Computed properties of AlSc4N5 (I4/m)

AlSc4N5 was derived from YSc4N5 (I4/m; itself made from ScN by substitution) by replacing Y by In, then replacing In by Al.

Method
PBEsol: plane-wave DFT (our DFT code), gave the structure
HSE03: hybrid DFT (our DFT code), at the PBEsol geometry
PET-OMat-S: machine-learned potential, relaxed for itself
PBE: all-electron DFT (FLEUR), at the PBEsol geometry

Computing times, on virtual CPUs of a shared Intel Xeon (Granite Rapids) server
Method | k-points | One run
PBEsol (our DFT code) | 6×6×6 | 40 s on 1 CPU
PBE (FLEUR) | 6×6×6 | not given
HSE03 (our DFT code) | 4×4×4 | 3 min on 1 CPU
PET-OMat-S | n/a | under 1 s on 1 CPU
One run is the wall time to compute the 10-atom cell from scratch, at fixed geometry with those k-points, plus any analysis of its bands, orbitals and charges, which differs between methods.

Structure
The crystal is tetragonal, I4/m (No. 87), with a = 6.938 Å, c = 4.423 Å. Its sites are N 2b (0, 0, 1/2), 8h (0.097, 0.291, 0); Sc 8h (0.401, 0.202, 0); Al 2a (0, 0, 0). Sc has 6 N at 2.18 to 2.26 Å; Al has 6 N at 2.13 to 2.21 Å.

Stability
At 0 K, PBEsol finds no imaginary vibration at the zone centre, though PET-OMat-S finds it unstable, with imaginary vibration at the zone centre (down to 31i cm⁻¹).

Properties
Band gap (eV): PBEsol gives 0.19, HSE03 gives 1.11, PBE gives 0.27
Formation energy (eV/atom): PBEsol gives −1.850, PET-OMat-S gives −1.755
Volume per atom (Å³): PBEsol gives 10.65, PET-OMat-S gives 11.00
Bulk modulus (GPa): PBEsol gives 218, PET-OMat-S gives 200
Shear modulus (GPa): PBEsol gives 162, PET-OMat-S gives 147
Debye temperature from elasticity (K): PBEsol gives 915, PET-OMat-S gives 876
Highest TO phonon at Γ (cm⁻¹): PBEsol gives 593, PET-OMat-S gives 583

Experiment
A sample of this composition has been made, with a cell that fits Fm-3m (Deng et al., 2015).